Lu3Ni6Si2 (Im-3m)

The starting structure is Materials Project mp-1191707.

Method
VASP relaxed the atoms and the lattice in PBE, with PBE PAW potentials (Si, Ni_pv, Lu_3), a 520 eV cutoff, Gaussian smearing of 0.1 eV and 4×4×4 k-points along the computed cell's own vectors. The spins are collinear and spin–orbit coupling is left out, so no moment has an orbital part. An atom's moment is the part within a sphere round it, so the atoms' moments needn't add up to the cell's.

Computing times, on virtual CPUs of a shared server
Method | k-points | Work | Runs | Total CPU time
PBE (VASP) | 4×4×4 | 1 cell of 22 atoms, relaxed | 4 | 3.4 h
A total includes any relaxation, mostly from another method's geometry, and further runs for band edges, spin states, other properties or references, whose cells and meshes can differ.

The PBE formation energy is against the pure elements, each relaxed by the same method, and has no fitted corrections. In a test on known compounds, such values lay typically 0.05 eV per atom from measured enthalpies, and over 0.18 in one case of ten. It doesn't show whether the crystal is stable against other compounds.

Structure
The crystal is cubic, Im-3m (No. 229), with a = 8.653 Å. These and the sites are of the conventional cell, and the computed one has 22 atoms.

Element | Site | Position | Spin moment in PBE (μB)
Si | 8c | 1/4, 1/4, 1/4 | 0.00
Ni | 24h | 0, 0.3302, 0.3302 | 0.00
Lu | 12e | 0, 0, 0.2867 | 0.00

Results
Net spin moment of the 22-atom cell: PBE gives 0.00 μB
Formation energy: PBE gives −0.705 eV/atom
Volume: PBE gives 14.72 Å³ per atom

In PBE the state given has no atom with a moment of 0.1 μB or more, and no gap or one of under 0.1 eV. Its spins started with sizes of 1.5 μB on Ni. The crystal was first relaxed from a start with parallel spins, and two other patterns of signs were then tried at that geometry. Both ended with much the same moments as the first. An order that wasn't tried may lie lower. The relaxation kept the symmetry of the atoms and their starting spins. Any distortions of under 0.02 Å were then averaged out.

Experiment
The measured lattice constant a is 8.659 Å (quoted by Belan et al., 2020), while PBE gives 8.653 Å.